Relaxed structures: ZrTiAg8

In ZrTiAg8, every Ti atom was replaced by Sc, Hf or Ta. Each began in the structure of ZrTiAg8, and the atoms and the lattice relaxed within its symmetry.

ZrTiAg8 (C2/m), relaxed in PBEsol (our DFT code):
{"group": "C2/m", "cell": {"a": 5.052, "b": 14.314, "c": 5.048, "beta": 111.51}, "sites": [["Ag", "4g", 0, 0.197, 0], ["Ag", "4g", 0, 0.3985, 0], ["Ag", "4h", 0, 0.1004, 0.5], ["Ag", "4h", 0, 0.2981, 0.5], ["Ti", "2a", 0, 0, 0], ["Zr", "2d", 0, 0.5, 0.5]]}

ZrTiAg8 (C2/m), relaxed in MS-B86bl (VASP):
{"group": "C2/m", "cell": {"a": 5.092, "b": 14.477, "c": 5.084, "beta": 111.09}, "sites": [["Ag", "4g", 0, 0.1966, 0], ["Ag", "4g", 0, 0.3986, 0], ["Ag", "4h", 0, 0.1004, 0.5], ["Ag", "4h", 0, 0.2985, 0.5], ["Ti", "2a", 0, 0, 0], ["Zr", "2d", 0, 0.5, 0.5]]}

ZrScAg8 (C2/m), relaxed in r2SCAN (our DFT code):
{"group": "C2/m", "cell": {"a": 5.012, "b": 14.824, "c": 5.013, "beta": 101.89}, "sites": [["Ag", "4g", 0, 0.2008, 0], ["Ag", "4g", 0, 0.3967, 0], ["Ag", "4h", 0, 0.1031, 0.5], ["Ag", "4h", 0, 0.2992, 0.5], ["Sc", "2a", 0, 0, 0], ["Zr", "2d", 0, 0.5, 0.5]]}

ZrScAg8 (C2/m), relaxed in LDA (SIESTA):
{"group": "C2/m", "cell": {"a": 4.974, "b": 14.387, "c": 4.975, "beta": 108.1}, "sites": [["Ag", "4g", 0, 0.2003, 0], ["Ag", "4g", 0, 0.3972, 0], ["Ag", "4h", 0, 0.1026, 0.5], ["Ag", "4h", 0, 0.2992, 0.5], ["Sc", "2a", 0, 0, 0], ["Zr", "2d", 0, 0.5, 0.5]]}

HfZrAg8 (C2/m), relaxed in HSE06 (our DFT code):
{"group": "C2/m", "cell": {"a": 5.102, "b": 14.837, "c": 5.103, "beta": 107.78}, "sites": [["Ag", "4g", 0, 0.1994, 0], ["Ag", "4g", 0, 0.3968, 0], ["Ag", "4h", 0, 0.1029, 0.5], ["Ag", "4h", 0, 0.2993, 0.5], ["Hf", "2a", 0, 0, 0], ["Zr", "2d", 0, 0.5, 0.5]]}

HfZrAg8 (C2/m), relaxed in LDA (SIESTA):
{"group": "C2/m", "cell": {"a": 5.026, "b": 14.294, "c": 5.026, "beta": 110.71}, "sites": [["Ag", "4g", 0, 0.1996, 0], ["Ag", "4g", 0, 0.3969, 0], ["Ag", "4h", 0, 0.1026, 0.5], ["Ag", "4h", 0, 0.2988, 0.5], ["Hf", "2a", 0, 0, 0], ["Zr", "2d", 0, 0.5, 0.5]]}

ZrTaAg8 (C2/m), relaxed in MS-B86bl (VASP):
{"group": "C2/m", "cell": {"a": 5.113, "b": 14.461, "c": 5.106, "beta": 111.91}, "sites": [["Ag", "4g", 0, 0.1966, 0], ["Ag", "4g", 0, 0.3989, 0], ["Ag", "4h", 0, 0.1001, 0.5], ["Ag", "4h", 0, 0.2979, 0.5], ["Ta", "2a", 0, 0, 0], ["Zr", "2d", 0, 0.5, 0.5]]}

ZrTaAg8 (C2/m), relaxed in r2SCAN (our DFT code):
{"group": "C2/m", "cell": {"a": 5.128, "b": 14.51, "c": 5.123, "beta": 112.25}, "sites": [["Ag", "4g", 0, 0.1969, 0], ["Ag", "4g", 0, 0.3984, 0], ["Ag", "4h", 0, 0.1006, 0.5], ["Ag", "4h", 0, 0.2977, 0.5], ["Ta", "2a", 0, 0, 0], ["Zr", "2d", 0, 0.5, 0.5]]}

ZrTaAg8 (C2/m), relaxed in HSE06 (our DFT code):
{"group": "C2/m", "cell": {"a": 5.164, "b": 14.566, "c": 5.158, "beta": 112.71}, "sites": [["Ag", "4g", 0, 0.1962, 0], ["Ag", "4g", 0, 0.399, 0], ["Ag", "4h", 0, 0.1001, 0.5], ["Ag", "4h", 0, 0.2981, 0.5], ["Ta", "2a", 0, 0, 0], ["Zr", "2d", 0, 0.5, 0.5]]}

ZrTaAg8 (C2/m), relaxed in LDA (SIESTA):
{"group": "C2/m", "cell": {"a": 5.028, "b": 14.18, "c": 5.024, "beta": 112.07}, "sites": [["Ag", "4g", 0, 0.1978, 0], ["Ag", "4g", 0, 0.3981, 0], ["Ag", "4h", 0, 0.1008, 0.5], ["Ag", "4h", 0, 0.2977, 0.5], ["Ta", "2a", 0, 0, 0], ["Zr", "2d", 0, 0.5, 0.5]]}
